Si6C4SnGe (P1)

Si6C4SnGe was modelled from Si3C2Ge (Cmc21; itself made from SiC by substitution) by replacing 50% of the Ge by Sn in an ordered pattern.

The geometry is from r2SCAN (our DFT code, 500 eV cutoff). Values from the machine-learned potential PET-OMat-S follow a separate relaxation.

Computing times, on virtual CPUs of a shared Intel Xeon (Granite Rapids) server
Method | k-points | One run
r2SCAN (our DFT code) | 10×5×3 | 4.2 min on 1 CPU
r2SCAN (VASP) | 10×5×3 | not given
LAK (VASP) | 10×5×3 | not given
PET-OMat-S | n/a | under 1 s on 1 CPU
One run is the wall time to compute the 12-atom cell from scratch, at fixed geometry with those k-points, plus any analysis of its bands, orbitals and charges, which differs between methods.

To within 0.02 Å, the relaxed crystal has the higher symmetry Cm. In a test of crystals so near a higher symmetry, about one in twenty had stopped over 1 meV per atom short of its minimum. The density of states is a broadened average over interpolated bands, and can be 20% or more from the value at the Fermi level itself. The formation energy's elemental references include diamond-cubic C.

Triclinic, P1 (No. 1), with a = 3.194 Å, b = 5.659 Å, c = 9.226 Å, α = 89.7°, β = 80.1°, γ = 90.0°
C (0.445, 0.870, 0.109), (0.216, 0.380, 0.568), (0.778, 0.880, 0.442), (0.561, 0.365, 0.879)
Si (0.887, 0.929, 0.226), (0.474, 0.547, 0.051), (0.235, 0.028, 0.529), (0.754, 0.534, 0.491), (0.538, 0.034, 0.925), (0.113, 0.451, 0.774)
Sn (0.882, 0.366, 0.237)
Ge (0.115, 0.866, 0.770)

Formation energy (eV/atom): r2SCAN gives 0.256, PET-OMat-S gives 0.247
Volume per atom (Å³): r2SCAN gives 13.69, PET-OMat-S gives 13.87
Bulk modulus (GPa): PET-OMat-S gives 133
Density of states within 0.4 eV of E_F (states/eV per atom): r2SCAN gives 0.19

It has no band gap in r2SCAN. The tight-binding model GFN1-xTB has no result, as it failed a test of convergence.

At 0 K, PET-OMat-S finds it unstable, with imaginary vibration in a supercell of 24 atoms (down to 47i cm⁻¹). In r2SCAN it is unstable against its elements.